Tetragonal PdRuSi2 from first principles

PdRuSi2 was built from NiSi (Pmmn) by replacing 50% of the Ni by Pd in an ordered pattern, then replacing Ni by Ru.

VASP relaxed the cell in r2SCAN, with PBE PAW potentials (Si, Ru_pv, Pd), a 450 eV cutoff, Gaussian smearing of 0.1 eV. That geometry also served for RPA@r2SCAN (VASP). A copy was also relaxed with the hybrid HSE06 (our DFT code) and PBEsol (VASP).

Computing times, on virtual CPUs of a shared AMD EPYC server
Method | k-points | One run
r2SCAN (VASP) | 13×13×8 | not given
PBEsol (VASP) | 13×13×8 | not given
r2SCAN (our DFT code) | 13×13×8 | 71 s on 1 CPU
HSE06 (our DFT code) | 11×11×7 | 37 s on 4 CPUs
RPA@r2SCAN (VASP) | n/a | not given
One run is the wall time to compute the 4-atom cell from scratch, at fixed geometry with those k-points, plus any analysis of its bands, orbitals and charges, which differs between methods. The RPA's time for a cell covers about twenty starts of its program, on the primitive cell and several k-meshes, which count as one run.

The RPA's numerical error is about 5 meV per atom in a crystal with a clear gap and 15 in one without, or at times three times that, so it doesn't resolve smaller differences. Optical values are for the mean permittivity over polarisations, from direct transitions, broadened by 0.1 eV or more, and lack excitons, local fields and phonons. They have a k-mesh of their own (30×30×18), which can leave them a few per cent off. Free electrons have Gaussian fillings of 0.2 eV here, and an assumed damping of 0.1 eV. In tests on known metals, the reflectance of orange or red light was typically 5 points off, but up to 30 in coloured ones such as copper and gold. In tests on known crystals, the index and extinction at 193 nm were typically 0.1 off, and at times 0.6. HSE06 tends to make a metal's bands too wide and its moments too large, so a GGA is often nearer to measurement. The density of states is a broadened average over interpolated bands, and can be 20% or more from the value at the Fermi level itself.

The crystal is tetragonal (P4mm). Its primitive cell in POSCAR format:
PdRuSi2
1.0
3.2122 0 0
0 3.2122 0
0 0 5.2854
Si Pd Ru
2 1 1
Direct
0 0 0.6466
0.5 0.5 0.3546
0 0 0.1815
0.5 0.5 0.8173

Formation energy (eV/atom): r2SCAN gives −0.449, HSE06 gives −0.602, PBEsol gives −0.546, RPA@r2SCAN gives −0.421
Volume per atom (Å³): r2SCAN gives 13.63, HSE06 gives 13.45, PBEsol gives 13.45
Reflectance at 589 nm (%): r2SCAN gives 49.9, PBEsol gives 51.4
Refractive index at 589 nm: r2SCAN gives 3.80, PBEsol gives 3.78
Extinction coefficient at 193 nm: r2SCAN gives 2.36, PBEsol gives 2.40
Density of states at E_F (states/eV per atom): r2SCAN gives 0.52, HSE06 gives 0.37, PBEsol gives 0.55
Highest phonon at Γ (cm⁻¹): PBEsol gives 376

It has no band gap in r2SCAN, and the states at the Fermi level are mainly Ru d. It has none in HSE06 either.

At 0 K, PBEsol finds no imaginary vibration at the zone centre, though PBEsol in our DFT code finds almost no stiffness against one strain.